Computed properties of ZrPdAg (P63/mmc)

The starting structure is a calculated one from the Alexandria database (agm001035799).

How was it computed?
Structure relaxed by r2SCAN in our DFT code. Also run on that structure: the hybrid HSE06 (our DFT code). Relaxed separately: PBEsol (our DFT code) and the machine-learned potential PET-OMAD-S.

Computing times, on virtual CPUs of a shared AMD EPYC server
Method | k-points | One run
r2SCAN (our DFT code) | 9×9×7 | 36 s on 1 CPU
r2SCAN (VASP) | 9×9×7 | not given
PBEsol (our DFT code) | 9×9×7 | 24 s on 1 CPU
r2SCAN+D3(BJ)+SOC (our DFT code) | 9×9×7 | 60 s on 1 CPU
HSE06 (our DFT code) | 9×9×7 | 30 s on 8 CPUs
HSE03 (our DFT code) | 9×9×7 | 31 s on 8 CPUs
PET-OMAD-S | n/a | under 1 s on 1 CPU
One run is the wall time to compute the 6-atom cell from scratch, at fixed geometry with those k-points, plus any analysis of its bands, orbitals and charges, which differs between methods.

HSE06 tends to make a metal's bands too wide and its moments too large, so a GGA is often nearer to measurement. The density of states is a broadened average over interpolated bands, and can be 20% or more from the value at the Fermi level itself.

Where are the atoms?
The crystal is hexagonal (P63/mmc). Its primitive cell in JSON:
{"lattice_angstrom": [[4.7477, 0.0, 0.0], [-2.3738, 4.1116, 0.0], [0.0, 0.0, 5.5558]], "species": ["Zr", "Zr", "Pd", "Pd", "Ag", "Ag"], "fractional": [[0.3333, 0.6667, 0.25], [0.6667, 0.3333, 0.75], [0.3333, 0.6667, 0.75], [0.6667, 0.3333, 0.25], [0.0, 0.0, 0.0], [0.0, 0.0, 0.5]]}

What does the calculation predict?
Property | r2SCAN | HSE06 | PBEsol | PET-OMAD-S
Formation energy (eV/atom) | −0.426 | n/a | −0.439 | −0.437
Volume per atom (Å³) | 18.08 | n/a | 17.59 | 17.56
Bulk modulus (GPa) | n/a | n/a | 148 | 139
Density of states at E_F (states/eV per atom) | 0.66 | 0.58 | 0.67 | n/a
Shear modulus (GPa) | n/a | n/a | 31 | 27
Debye temperature from elasticity (K) | n/a | n/a | 233 | 218
Highest phonon at Γ (cm⁻¹) | n/a | n/a | 193 | 187

It has no band gap in r2SCAN. It has none in HSE06 or HSE03 either.

What is known of its stability?
At 0 K, PBEsol finds it unstable, with imaginary vibration at the zone centre (down to 37i cm⁻¹).